Ta2W3Ru4 (P-3m1)

This crystal was built from Ta2W3Mo4 (P-3m1) by replacing Mo by Ru.

Our DFT code relaxed the cell in r2SCAN, with our DFT code's soft PAW datasets, plane waves to 500 eV, Gaussian smearing of 0.1 eV. That geometry also served for the hybrid HSE06 (our DFT code). A copy was also relaxed with PBEsol (our DFT code) and the machine-learned potential MACE-MPA-0.

Computing times, on virtual CPUs of a shared Intel Xeon server
Method | k-points | One run
r2SCAN (our DFT code) | 8×8×4 | 75 s on 1 CPU
PBEsol (our DFT code) | 8×8×4 | 36 s on 1 CPU
LAK (VASP) | 8×8×4 | not given
HSE06 (our DFT code) | 8×8×4 | 75 s on 6 CPUs
HISS (our DFT code) | 8×8×4 | 78 s on 6 CPUs
MACE-MPA-0 | n/a | under 1 s on 1 CPU
One run is the wall time to compute the 9-atom cell from scratch, at fixed geometry with those k-points, plus any analysis of its bands, orbitals and charges, which differs between methods.

In a related crystal, the density of states at E_F still moved on a denser k-mesh. HSE06 tends to make a metal's bands too wide and its moments too large, so a GGA is often nearer to measurement. The density of states is a broadened average over interpolated bands, and can be 20% or more from the value at the Fermi level itself.

Trigonal, P-3m1 (No. 164), with a = 4.437 Å, c = 8.203 Å
Ru 2c (0, 0, 0.310), 2d (2/3, 1/3, 0.104)
Ta 2d (1/3, 2/3, 0.227)
W 1a (0, 0, 0), 2d (2/3, 1/3, 0.456)

At 0 K, PBEsol finds an imaginary vibration in a supercell of 288 atoms, which may only come from too few k-points. In r2SCAN it is unstable against its elements.

Property | Method and value
Formation energy (eV/atom) | r2SCAN gives 0.022, PBEsol gives 0.062, MACE-MPA-0 gives 0.008
Volume per atom (Å³) | r2SCAN gives 15.54, PBEsol gives 15.29, MACE-MPA-0 gives 15.52
Bulk modulus (GPa) | PBEsol gives 268, MACE-MPA-0 gives 250
Density of states at E_F (states/eV per atom) | r2SCAN gives 1.03, HSE06 gives 0.69, PBEsol gives 1.14
Highest phonon at Γ (cm⁻¹) | PBEsol gives 193, MACE-MPA-0 gives 177

It has no band gap in r2SCAN, and the states at the Fermi level are mainly Ru d and W d. It has none in HSE06 or HISS either.